Relaxed structures: AgCu4NiSn2

Hydrostatic pressure was applied to AgCu4NiSn2. The atoms and the lattice relaxed at each pressure.

AgCu4NiSn2 (R3m), at 2 GPa, relaxed in PBEsol (VASP):
{"group": "R3m", "cell": {"a": 4.305, "c": 21.193}, "sites": [["Ag", "3a", 0, 0, 0.3777], ["Cu", "3a", 0, 0, 0.1233], ["Cu", "3a", 0, 0, 0.2457], ["Cu", "3a", 0, 0, 0.6282], ["Cu", "3a", 0, 0, 0.755], ["Ni", "3a", 0, 0, 0.8718], ["Sn", "3a", 0, 0, 0.5065], ["Sn", "3a", 0, 0, 0.9919]]}

AgCu4NiSn2 (R3m), at 4 GPa, relaxed in PBEsol (VASP):
{"group": "R3m", "cell": {"a": 4.286, "c": 21.09}, "sites": [["Ag", "3a", 0, 0, 0.3776], ["Cu", "3a", 0, 0, 0.1233], ["Cu", "3a", 0, 0, 0.2458], ["Cu", "3a", 0, 0, 0.6281], ["Cu", "3a", 0, 0, 0.7549], ["Ni", "3a", 0, 0, 0.8718], ["Sn", "3a", 0, 0, 0.5064], ["Sn", "3a", 0, 0, 0.992]]}

AgCu4NiSn2 (R3m), at 8 GPa, relaxed in PBEsol (VASP):
{"group": "R3m", "cell": {"a": 4.252, "c": 20.909}, "sites": [["Ag", "3a", 0, 0, 0.3775], ["Cu", "3a", 0, 0, 0.1233], ["Cu", "3a", 0, 0, 0.246], ["Cu", "3a", 0, 0, 0.628], ["Cu", "3a", 0, 0, 0.7547], ["Ni", "3a", 0, 0, 0.872], ["Sn", "3a", 0, 0, 0.5063], ["Sn", "3a", 0, 0, 0.9922]]}
